Crystal record: Pd6InBBi (P-6)

This crystal was derived from Pd6AlBBi (P-6; itself made from Ni6BSi2 by substitution) by replacing Al by In.

Method
The geometry is from r2SCAN (VASP, 520 eV cutoff) under symmetry constraints. Values from PBEsol (VASP) and the machine-learned potential SevenNet-l3i5 follow a separate relaxation.

Computing times, on virtual CPUs of a shared AMD EPYC server
Method | k-points | One run
r2SCAN (VASP) | 5×5×10 | 5.5 min on 2 CPUs
PBEsol (VASP) | 5×5×10 | 2.2 min on 1 CPU
LAK (VASP) | 5×5×10 | 11 min on 1 CPU
SevenNet-l3i5 | n/a | under 1 s on 1 CPU
One run is the wall time to compute the 9-atom cell from scratch, at fixed geometry with those k-points, plus any analysis of its bands, orbitals and charges, which differs between methods.

The density of states is a broadened average over interpolated bands, and can be 20% or more from the value at the Fermi level itself.

Structure
data_Pd6InBBi
_symmetry_space_group_name_H-M 'P-6'
_symmetry_Int_Tables_number 174
_cell_length_a 7.191
_cell_length_b 7.191
_cell_length_c 3.19
_cell_angle_alpha 90
_cell_angle_beta 90
_cell_angle_gamma 120
loop_
_atom_site_label
_atom_site_fract_x
_atom_site_fract_y
_atom_site_fract_z
B1 0 0 0.5
In1 0.6667 0.3333 0
Pd1 0.0007 0.2229 0
Pd2 0.6281 0.0101 0.5
Bi1 0.3333 0.6667 0

Stability
At 0 K, SevenNet-l3i5 finds it unstable, with imaginary vibration at the zone centre (down to 56i cm⁻¹).

Properties
Property | r2SCAN | PBEsol | SevenNet-l3i5
Formation energy (eV/atom) | −0.290 | −0.300 | −0.282
Volume per atom (Å³) | 15.87 | 15.44 | 16.11
Density of states at E_F (states/eV per atom) | 0.32 | 0.33 | n/a

It has no band gap in r2SCAN, and the states at the Fermi level are mainly Pd d.